SnPb5C2 (I-4)

SnPb5C2 was derived from SnGe5Si2 (I-4; itself made from Ge by substitution) by replacing Ge by Pb, then replacing Si by C.

Method
The DFT code relaxed the cell in r2SCAN, with the DFT code's soft PAW datasets, plane waves to 500 eV, Gaussian smearing of 0.1 eV. That geometry also served for r2SCAN+SOC. A copy was also relaxed with the hybrid HSE06 and PBEsol.

Computing times, on virtual CPUs of a shared Intel Xeon server
Method | k-points | One run
r2SCAN | 8×8×8 | 4.5 min on 2 CPUs
PBEsol | 8×8×8 | 5.5 min on 1 CPU
r2SCAN+SOC | 8×8×8 | 5.7 min on 4 CPUs
HSE06 | 7×7×7 | 3.1 min on 8 CPUs
HSE12s | 7×7×7 | 3.4 min on 8 CPUs
One run is the wall time to compute the 8-atom cell from scratch, at fixed geometry with those k-points, plus any analysis of its bands, orbitals and charges, which differs between methods.

A machine-learned potential finds that this structure, once disturbed, distorts and gains at least 48 meV per atom. The formation energy's elemental references include diamond-cubic C. HSE06 tends to make a metal's bands too wide and its moments too large, so a GGA is often nearer to measurement. The density of states is a broadened average over interpolated bands, and can be 20% or more from the value at the Fermi level itself.

Structure
The crystal is tetragonal, I-4 (No. 82), with a = 6.237 Å, c = 11.429 Å. Its sites are C 2a (0, 0, 0), 2c (0, 1/2, 1/4); Pb 8g (0.247, 0.332, 0.3760), 2d (1/2, 0, 1/4); Sn 2b (0, 0, 1/2).

Properties
Property | r2SCAN | HSE06 | PBEsol | r2SCAN+SOC
Formation energy (eV/atom) | 0.883 | 1.000 | 0.965 | n/a
Volume per atom (Å³) | 27.79 | 27.27 | 27.22 | n/a
Density of states within 0.4 eV of E_F (states/eV per atom) | 0.26 | 0.20 | 0.30 | 0.21

It has no band gap in r2SCAN, and the states at the Fermi level are mainly Pb p and C p. It has none in HSE06 or HSE12s either.

Stability
At 0 K, r2SCAN finds no imaginary vibration at the zone centre, though PBEsol finds a vibration that is very soft or unstable. In r2SCAN it is unstable against its elements.